Relaxed structures: Ga3PAsSb

In Ga3PAsSb, every Ga atom was replaced by Al or In. Each began in the structure of Ga3PAsSb, and the atoms and the lattice relaxed within its symmetry.

Ga3PAsSb (Cm), relaxed in PBE+D3(BJ) (GPAW):
{"group": "Cm", "cell": {"a": 13.523, "b": 4.08, "c": 5.764, "beta": 115.22}, "sites": [["As", "2a", 0.169, 0, 0.9194], ["Ga", "2a", 0.1792, 0.5, 0.6852], ["Ga", "2a", 0.3253, 0, 0.3468], ["Ga", "2a", 0.4955, 0.5, 0.9673], ["P", "2a", 0.3315, 0.5, 0.58], ["Sb", "2a", 0.4996, 0, 0.2513]]}

Ga3PAsSb (Cm), relaxed in MS2 (VASP):
{"group": "Cm", "cell": {"a": 13.438, "b": 4.049, "c": 5.717, "beta": 115.15}, "sites": [["As", "2a", 0.1684, 0, 0.9187], ["Ga", "2a", 0.1811, 0.5, 0.689], ["Ga", "2a", 0.3233, 0, 0.3437], ["Ga", "2a", 0.4957, 0.5, 0.9653], ["P", "2a", 0.3316, 0.5, 0.5808], ["Sb", "2a", 0.4998, 0, 0.2525]]}

Ga3PAsSb (Cm), relaxed in PBE+D4 (CP2K):
{"group": "Cm", "cell": {"a": 13.475, "b": 4.066, "c": 5.744, "beta": 115.22}, "sites": [["As", "2a", 0.1688, 0, 0.4185], ["Ga", "2a", 0.1804, 0.5, 0.6737], ["Ga", "2a", 0.3245, 0, 0.3022], ["Ga", "2a", 0.495, 0.5, 0.0249], ["P", "2a", 0.3314, 0.5, 0.0831], ["Sb", "2a", 0.4997, 0, 0.7477]]}

Al3PAsSb (Cm), relaxed in PBE (Quantum ESPRESSO):
{"group": "Cm", "cell": {"a": 13.63, "b": 4.11, "c": 5.811, "beta": 115.22}, "sites": [["Al", "2a", 0.1803, 0.5, 0.687], ["Al", "2a", 0.3244, 0, 0.3478], ["Al", "2a", 0.4953, 0.5, 0.9642], ["As", "2a", 0.1694, 0, 0.9196], ["P", "2a", 0.3312, 0.5, 0.5795], ["Sb", "2a", 0.4995, 0, 0.252]]}

Al3PAsSb (Cm), relaxed in PBE+D3(BJ) (GPAW):
{"group": "Cm", "cell": {"a": 13.486, "b": 4.066, "c": 5.748, "beta": 115.22}, "sites": [["Al", "2a", 0.1802, 0.5, 0.6872], ["Al", "2a", 0.3243, 0, 0.3478], ["Al", "2a", 0.4954, 0.5, 0.964], ["As", "2a", 0.1694, 0, 0.9195], ["P", "2a", 0.3311, 0.5, 0.5788], ["Sb", "2a", 0.4995, 0, 0.2526]]}

Al3PAsSb (Cm), relaxed in MS2 (VASP):
{"group": "Cm", "cell": {"a": 13.523, "b": 4.073, "c": 5.769, "beta": 115.24}, "sites": [["Al", "2a", 0.1804, 0.5, 0.6879], ["Al", "2a", 0.324, 0, 0.3478], ["Al", "2a", 0.4956, 0.5, 0.9629], ["As", "2a", 0.1696, 0, 0.9198], ["P", "2a", 0.331, 0.5, 0.5796], ["Sb", "2a", 0.4995, 0, 0.252]]}

Al3PAsSb (Cm), relaxed in PBE+D4 (CP2K):
{"group": "Cm", "cell": {"a": 13.494, "b": 4.069, "c": 5.75, "beta": 115.21}, "sites": [["Al", "2a", 0.1807, 0.5, 0.6881], ["Al", "2a", 0.3239, 0, 0.3476], ["Al", "2a", 0.4954, 0.5, 0.9635], ["As", "2a", 0.1694, 0, 0.9194], ["P", "2a", 0.3311, 0.5, 0.5789], ["Sb", "2a", 0.4995, 0, 0.2525]]}

In3PAsSb (Cm), relaxed in MS2 (VASP):
{"group": "Cm", "cell": {"a": 14.465, "b": 4.358, "c": 6.176, "beta": 115.18}, "sites": [["As", "2a", 0.1687, 0, 0.9192], ["In", "2a", 0.1785, 0.5, 0.6853], ["In", "2a", 0.3255, 0, 0.3443], ["In", "2a", 0.4957, 0.5, 0.969], ["P", "2a", 0.3316, 0.5, 0.5793], ["Sb", "2a", 0.5, 0, 0.2528]]}

In3PAsSb (Cm), relaxed in PBE+D4 (CP2K):
{"group": "Cm", "cell": {"a": 14.531, "b": 4.377, "c": 6.192, "beta": 115.21}, "sites": [["As", "2a", 0.1687, 0, 0.919], ["In", "2a", 0.1793, 0.5, 0.6855], ["In", "2a", 0.3252, 0, 0.3457], ["In", "2a", 0.4955, 0.5, 0.9676], ["P", "2a", 0.3315, 0.5, 0.5789], ["Sb", "2a", 0.4998, 0, 0.2532]]}

Al3PAsSb (Cm), held on the lattice of Ga3PAsSb, relaxed in PBE (Quantum ESPRESSO):
{"group": "Cm", "cell": {"a": 13.631, "b": 4.114, "c": 5.813, "beta": 115.22}, "sites": [["Al", "2a", 0.1803, 0.5, 0.6871], ["Al", "2a", 0.3244, 0, 0.3478], ["Al", "2a", 0.4953, 0.5, 0.9642], ["As", "2a", 0.1694, 0, 0.9195], ["P", "2a", 0.3312, 0.5, 0.5794], ["Sb", "2a", 0.4995, 0, 0.252]]}

Al3PAsSb (Cm), held on the lattice of Ga3PAsSb, relaxed in PBE+D3(BJ) (GPAW):
{"group": "Cm", "cell": {"a": 13.523, "b": 4.081, "c": 5.764, "beta": 115.22}, "sites": [["Al", "2a", 0.1802, 0.5, 0.6872], ["Al", "2a", 0.3244, 0, 0.3478], ["Al", "2a", 0.4954, 0.5, 0.9642], ["As", "2a", 0.1694, 0, 0.9195], ["P", "2a", 0.3311, 0.5, 0.5789], ["Sb", "2a", 0.4995, 0, 0.2524]]}

Al3PAsSb (Cm), held on the lattice of Ga3PAsSb, relaxed in MS2 (VASP):
{"group": "Cm", "cell": {"a": 13.432, "b": 4.048, "c": 5.715, "beta": 115.13}, "sites": [["Al", "2a", 0.1805, 0.5, 0.6882], ["Al", "2a", 0.3239, 0, 0.3479], ["Al", "2a", 0.4955, 0.5, 0.9625], ["As", "2a", 0.1696, 0, 0.9198], ["P", "2a", 0.331, 0.5, 0.5792], ["Sb", "2a", 0.4995, 0, 0.2525]]}

Al3PAsSb (Cm), held on the lattice of Ga3PAsSb, relaxed in PBE+D4 (CP2K):
{"group": "Cm", "cell": {"a": 13.475, "b": 4.066, "c": 5.744, "beta": 115.22}, "sites": [["Al", "2a", 0.1807, 0.5, 0.6732], ["Al", "2a", 0.3239, 0, 0.3002], ["Al", "2a", 0.4954, 0.5, 0.0273], ["As", "2a", 0.1694, 0, 0.4194], ["P", "2a", 0.3311, 0.5, 0.0834], ["Sb", "2a", 0.4995, 0, 0.7464]]}
